Relaxed structures: W4GaAlC2

A uniaxial stress strained W4GaAlC2 along [0001]. Positive strain is tensile. The atoms and the rest of the lattice relaxed, so that the only stress is the imposed one.

W4GaAlC2 (P-6m2), relaxed in PBEsol (VASP):
{"group": "P-6m2", "cell": {"a": 3.004, "c": 13.407}, "sites": [["Al", "1e", "2/3", "1/3", 0], ["C", "2g", 0, 0, 0.2514], ["Ga", "1d", "1/3", "2/3", 0.5], ["W", "2h", "1/3", "2/3", 0.1611], ["W", "2i", "2/3", "1/3", 0.3416]]}

W4GaAlC2 (P-6m2), -1% uniaxial strain along [0001], relaxed in PBEsol (VASP):
{"group": "P-6m2", "cell": {"a": 3.017, "c": 13.276}, "sites": [["Al", "1e", "2/3", "1/3", 0], ["C", "2g", 0, 0, 0.2515], ["Ga", "1d", "1/3", "2/3", 0.5], ["W", "2h", "1/3", "2/3", 0.1614], ["W", "2i", "2/3", "1/3", 0.3416]]}

W4GaAlC2 (P-6m2), -0.5% uniaxial strain along [0001], relaxed in PBEsol (VASP):
{"group": "P-6m2", "cell": {"a": 3.01, "c": 13.343}, "sites": [["Al", "1e", "2/3", "1/3", 0], ["C", "2g", 0, 0, 0.2514], ["Ga", "1d", "1/3", "2/3", 0.5], ["W", "2h", "1/3", "2/3", 0.1613], ["W", "2i", "2/3", "1/3", 0.3416]]}

W4GaAlC2 (P-6m2), +0.5% uniaxial strain along [0001], relaxed in PBEsol (VASP):
{"group": "P-6m2", "cell": {"a": 2.997, "c": 13.477}, "sites": [["Al", "1e", "2/3", "1/3", 0], ["C", "2g", 0, 0, 0.2513], ["Ga", "1d", "1/3", "2/3", 0.5], ["W", "2h", "1/3", "2/3", 0.161], ["W", "2i", "2/3", "1/3", 0.3416]]}

W4GaAlC2 (P-6m2), +1% uniaxial strain along [0001], relaxed in PBEsol (VASP):
{"group": "P-6m2", "cell": {"a": 2.99, "c": 13.544}, "sites": [["Al", "1e", "2/3", "1/3", 0], ["C", "2g", 0, 0, 0.2513], ["Ga", "1d", "1/3", "2/3", 0.5], ["W", "2h", "1/3", "2/3", 0.1608], ["W", "2i", "2/3", "1/3", 0.3416]]}

W4GaAlC2 (P-6m2), +1% uniaxial strain along [0001], other dimensions held, relaxed in PBEsol (VASP):
{"group": "P-6m2", "cell": {"a": 3.003, "c": 13.544}, "sites": [["Al", "1e", "2/3", "1/3", 0], ["C", "2g", 0, 0, 0.2513], ["Ga", "1d", "1/3", "2/3", 0.5], ["W", "2h", "1/3", "2/3", 0.1614], ["W", "2i", "2/3", "1/3", 0.3413]]}
